Relaxed structures: GeBiSb3Te7

Biaxial strain was applied to GeBiSb3Te7 in the (11-20) plane. Positive strain is tensile. The atoms and the rest of the lattice relaxed, so that the only stress is the imposed one.

GeBiSb3Te7 (P3m1), -1.5% biaxial strain in the (11-20) plane, relaxed in rev-vdW-DF2 (VASP):
{"group": "Cm", "cell": {"a": 7.382, "b": 4.363, "c": 23.4, "beta": 90.0}, "sites": [["Bi", "2a", 0.1684, 0.5, 0.6572], ["Ge", "2a", 0.4998, 0.5, 0.497], ["Sb", "2a", 0.165, 0.5, 0.9177], ["Sb", "2a", 0.3312, 0, 0.3418], ["Sb", "2a", 0.3348, 0, 0.0851], ["Te", "2a", 0, 0, 0.0015], ["Te", "2a", 0.0037, 0, 0.7336], ["Te", "2a", 0.1663, 0.5, 0.4263], ["Te", "2a", 0.1697, 0.5, 0.1585], ["Te", "2a", 0.3304, 0, 0.8445], ["Te", "2a", 0.3341, 0, 0.568], ["Te", "2a", 0.4967, 0.5, 0.2688]]}

GeBiSb3Te7 (P3m1), -3% biaxial strain in the (11-20) plane, relaxed in rev-vdW-DF2 (VASP):
{"group": "Cm", "cell": {"a": 7.269, "b": 4.404, "c": 23.043, "beta": 90.0}, "sites": [["Bi", "2a", 0.1693, 0.5, 0.6577], ["Ge", "2a", 0.4999, 0.5, 0.497], ["Sb", "2a", 0.1639, 0.5, 0.9173], ["Sb", "2a", 0.3302, 0, 0.3412], ["Sb", "2a", 0.3356, 0, 0.0856], ["Te", "2a", 0.0064, 0, 0.7351], ["Te", "2a", 0.1661, 0.5, 0.426], ["Te", "2a", 0.172, 0.5, 0.1597], ["Te", "2a", 0.3279, 0, 0.8433], ["Te", "2a", 0.3345, 0, 0.5682], ["Te", "2a", 0.4943, 0.5, 0.2674], ["Te", "2a", 0.4999, 0.5, 0.0016]]}

GeBiSb3Te7 (P3m1), -4.5% biaxial strain in the (11-20) plane, relaxed in rev-vdW-DF2 (VASP):
{"group": "Cm", "cell": {"a": 7.157, "b": 4.451, "c": 22.687, "beta": 90.0}, "sites": [["Bi", "2a", 0.1696, 0.5, 0.658], ["Ge", "2a", 0.0001, 0, 0.4969], ["Sb", "2a", 0.1633, 0.5, 0.917], ["Sb", "2a", 0.3299, 0, 0.3409], ["Sb", "2a", 0.336, 0, 0.0859], ["Te", "2a", 0.0084, 0, 0.7362], ["Te", "2a", 0.1661, 0.5, 0.4259], ["Te", "2a", 0.174, 0.5, 0.1607], ["Te", "2a", 0.3257, 0, 0.8424], ["Te", "2a", 0.3346, 0, 0.5682], ["Te", "2a", 0.4925, 0.5, 0.2664], ["Te", "2a", 0.4998, 0.5, 0.0016]]}

GeBiSb3Te7 (P3m1), -4.5% biaxial strain in the (11-20) plane, other dimensions held, relaxed in rev-vdW-DF2 (VASP):
{"group": "Cm", "cell": {"a": 7.157, "b": 4.327, "c": 22.687, "beta": 90.0}, "sites": [["Bi", "2a", 0.1684, 0.5, 0.6581], ["Ge", "2a", 0.0001, 0, 0.4968], ["Sb", "2a", 0.1647, 0.5, 0.9168], ["Sb", "2a", 0.3313, 0, 0.3408], ["Sb", "2a", 0.3349, 0, 0.0861], ["Te", "2a", 0.0048, 0, 0.7373], ["Te", "2a", 0.1663, 0.5, 0.4259], ["Te", "2a", 0.1709, 0.5, 0.1617], ["Te", "2a", 0.3289, 0, 0.8414], ["Te", "2a", 0.3341, 0, 0.568], ["Te", "2a", 0.4957, 0.5, 0.2655], ["Te", "2a", 0.4999, 0.5, 0.0016]]}
